Computed properties of Sr6TiO8 (Fm-3m)

Sr6TiO8 was built from Sr6ZrO8 (Fm-3m) by replacing Zr by Ti.

Method
Structure relaxed by r2SCAN in our DFT code. Also run on that structure: the hybrid HSE06 (our DFT code). Relaxed separately: PBEsol (VASP).

Computing times, on virtual CPUs of a shared AMD EPYC server
Method | k-points | One run
r2SCAN (our DFT code) | 4×4×4 | 21 s on 1 CPU
PBEsol (VASP) | 4×4×4 | not given
revTPSS (VASP) | 4×4×4 | not given
TASK (GPAW) | 4×4×4 | not given
HSE06 (our DFT code) | 2×2×2 | 24 s on 1 CPU
DD-PBE0+SOC (our DFT code) | 2×2×2 | 95 s on 2 CPUs
HSE06+BSE (VASP) | 4×4×4 | not given
One run is the wall time to compute the 15-atom cell from scratch, at fixed geometry with those k-points, plus any analysis of its bands, orbitals and charges, which differs between methods. One run of DD-PBE0+SOC (our DFT code) leaves out the run for its permittivity. The time of a method with +BSE in its name includes its semilocal bands and screening, but not the run whose gap it borrows.

For the thermal conductivity, force constants were fitted to randomly displaced supercells, with k-meshes of their own, for the phonons' Boltzmann equation with three-phonon, four-phonon and isotope scattering. The crystal is perfect, ordered and at its 0 K volume, and conduction and scattering by electrons are left out. With r2SCAN or PBEsol, half of about 90 measured crystals came within a fifth and nine in ten within a factor of 2, not counting the softest and most anharmonic, for which no value is given. Heat that tunnels between modes is added, by Wigner's formula. A learned potential lacks long-range dipole forces, and is typically 10 to 25% from DFT.

Structure
{"space_group": "Fm-3m (No. 225)", "abc_angstrom": [10.024, 10.024, 10.024], "angles": [90, 90, 90], "sites": [["O", "8c", 0.25, 0.25, 0.25], ["O", "24e", 0, 0, 0.203], ["Sr", "24d", 0, 0.25, 0.25], ["Ti", "4a", 0, 0, 0]]}

Stability
At 0 K, r2SCAN finds no imaginary vibration at the zone centre.

Properties
Property | r2SCAN | HSE06 | PBEsol
Band gap (eV) | 3.73 | 4.75 | 3.29
Formation energy (eV/atom) | −3.079 | n/a | −2.928
Volume per atom (Å³) | 16.79 | n/a | 16.56
Mean lattice thermal conductivity at 300 K (W/(m K)) | 4.18 | n/a | 3.79
Mean static permittivity | n/a | n/a | 21.4

In r2SCAN the gap is indirect; the valence edge is mainly O p; the conduction edge is mainly Sr s and Sr d. Excitons were added by the Bethe-Salpeter equation (HSE06+BSE, in VASP), on r2SCAN bands moved rigidly to the gap of HSE06. In tests, such excitons' binding energies lay 10 to 90% above those of published calculations. The ions are held still. In a polar crystal their screening weakens the real binding, at times severalfold if it is well under 1 eV. The equation's k-mesh and limited bands can put its refractive index 5% off, or 10% near the absorption edge. HSE06's gap is often 1 to 3 eV too narrow in a wide-gap crystal, and about 1 eV in a thin film, which puts the excitons too low by as much, and an index up to 15% too high. In HSE06+BSE, the lowest direct exciton's binding energy is 1.44 eV, the lowest bright exciton's energy is 3.50 eV and the mean refractive index at 589 nm is 2.00. The binding energy counts from the smallest direct gap, and that exciton is dark or weak.